Relaxed structures: InAlPSb

Films of InAlPSb were cut with (001) or (010) faces. Each has the bulk's composition, and bare surfaces. Indices refer to the conventional cell of the ordered crystal (P21/m). The in-plane lattice was held at the bulk's, and all atoms relaxed.

InAlPSb (P21/m), relaxed in r2SCAN+SOC:
{"group": "P2_1/m", "cell": {"a": 3.82, "b": 4.96, "c": 9.81, "beta": 96.97}, "sites": [["Al", "2e", 0.3298, 0.25, 0.5629], ["In", "2e", 0.1562, 0.75, 0.8557], ["P", "2e", 0.2153, 0.75, 0.5852], ["Sb", "2e", 0.3054, 0.75, 0.1643]]}

The (001) surface of InAlPSb (P21/m), 9.7 Å film, relaxed in r2SCAN:
8
Lattice="3.8055 0 0 0 4.9671 0 0 0 20.1262" pbc="T T F"
Sb 2.107 1.242 6.567
In 0.157 3.725 6.853
Al 1.543 1.242 9.254
P 0.959 3.725 9.44
P 3.44 1.242 10.686
Al 2.855 3.725 10.872
In 0.435 1.242 13.274
Sb 2.291 3.725 13.559

The (001) surface of InAlPSb (P21/m), 9.7 Å film, relaxed in PBEsol:
8
Lattice="3.6687 0 0 0 4.9559 0 0 0 20.1262" pbc="T T F"
Sb 1.995 1.239 6.524
In 0.078 3.717 6.876
Al 1.492 1.239 9.209
P 0.917 3.717 9.419
P 3.323 1.239 10.707
Al 2.748 3.717 10.917
In 0.493 1.239 13.25
Sb 2.245 3.717 13.602

The (001) surface of InAlPSb (P21/m), 9.7 Å film, relaxed in r2SCAN+SOC:
8
Lattice="3.8192 0 0 0 4.9589 0 0 0 20.1262" pbc="T T F"
Sb 2.122 1.24 6.572
In 0.165 3.719 6.85
Al 1.548 1.24 9.258
P 0.962 3.719 9.438
P 3.452 1.24 10.688
Al 2.866 3.719 10.868
In 0.43 1.24 13.276
Sb 2.292 3.719 13.554

The (010) surface of InAlPSb (P21/m), 9.9 Å film, relaxed in r2SCAN:
16
Lattice="9.8121 -0.311 0 -0.3351 3.7921 0 0 0 20.4389" pbc="T T F"
Sb 8.051 2.092 6.196
P 4.01 2.84 6.489
Al 5.523 1.076 6.76
In 1.336 2.691 6.828
In 8.479 0.185 8.483
Al 4.319 2.671 8.901
Sb 1.506 0.796 9.061
P 5.949 0.852 9.212
P 3.528 2.629 11.227
Sb 7.971 2.685 11.378
Al 5.158 0.81 11.538
In 0.998 3.296 11.956
In 8.141 0.79 13.611
Al 3.954 2.405 13.679
P 5.467 0.641 13.95
Sb 1.426 1.389 14.243

The (010) surface of InAlPSb (P21/m), 9.9 Å film, relaxed in PBEsol:
16
Lattice="9.7406 0.0255 0 -0.2068 3.6629 0 0 0 20.4389" pbc="T T F"
Sb 8.028 2.422 6.199
P 4.005 2.93 6.459
Al 5.527 1.196 6.787
In 1.341 2.629 6.778
In 8.472 0.558 8.561
Al 4.272 2.909 8.879
Sb 1.638 0.825 9.118
P 5.933 1.133 9.211
P 3.601 2.555 11.228
Sb 7.896 2.863 11.321
Al 5.261 0.78 11.56
In 1.062 3.131 11.878
In 8.193 1.059 13.661
Al 4.007 2.493 13.652
P 5.528 0.758 13.98
Sb 1.506 1.267 14.24

The (010) surface of InAlPSb (P21/m), 9.9 Å film, relaxed in r2SCAN+SOC:
16
Lattice="9.8031 -0.3203 0 -0.338 3.8057 0 0 0 20.4389" pbc="T T F"
Sb 8.041 2.095 6.201
P 4.009 2.846 6.495
Al 5.518 1.074 6.764
In 1.335 2.696 6.838
In 8.469 0.18 8.478
Al 4.324 2.684 8.904
Sb 1.501 0.793 9.062
P 5.948 0.858 9.219
P 3.517 2.628 11.22
Sb 7.964 2.692 11.377
Al 5.141 0.801 11.535
In 0.996 3.306 11.961
In 8.13 0.79 13.601
Al 3.947 2.411 13.675
P 5.456 0.639 13.943
Sb 1.424 1.39 14.238
